Computed properties of Zr4PtPd3SiGe3 (Pm)

This crystal was derived from Hf4PtPd3Si4 (Pm; itself made from HfPdSi by substitution) by replacing Hf by Zr, then replacing 75% of the Si by Ge in an ordered pattern.

The DFT code relaxed the cell in PBE, with the DFT code's soft PAW datasets, plane waves to 420 eV, Gaussian smearing of 0.1 eV. A copy was also relaxed with the machine-learned potential PET-OMat-S.

Computing times, on virtual CPUs of a shared Intel Xeon (Granite Rapids) server
Method | k-points | One run
PBE | 5×8×4 | 4.1 min on 1 CPU
PET-OMat-S | n/a | under 1 s on 1 CPU
One run is the wall time to compute the 12-atom cell from scratch, at fixed geometry with those k-points, plus any analysis of its bands, orbitals and charges, which differs between methods.

The density of states is a broadened average over interpolated bands, and can be 20% or more from the value at the Fermi level itself.

The crystal is monoclinic (Pm). Its primitive cell in extended XYZ format, in Å:
12
Lattice="0 -0.0369 -6.7033 -3.9709 0 0 0 7.7482 0.0198" pbc="T T T"
Ge 0 0.935 -4.997
Ge 0 2.899 -1.643
Ge -1.985 4.788 -5.046
Si -1.985 6.797 -1.716
Pd -1.985 4.41 -0.975
Pd 0 3.374 -5.754
Pd 0 0.408 -2.352
Zr 0 5.289 -3.141
Zr -1.985 2.418 -3.531
Zr 0 6.319 -6.502
Zr -1.985 1.394 -0.203
Pt -1.985 7.236 -4.24

Formation energy (eV/atom): PBE gives −0.965, PET-OMat-S gives −0.958
Volume per atom (Å³): PBE gives 17.19, PET-OMat-S gives 17.19
Bulk modulus (GPa): PET-OMat-S gives 152
Density of states within 0.4 eV of E_F (states/eV per atom): PBE gives 0.32

It has no band gap in PBE.

At 0 K, PET-OMat-S finds no imaginary vibration in a supercell of 48 atoms.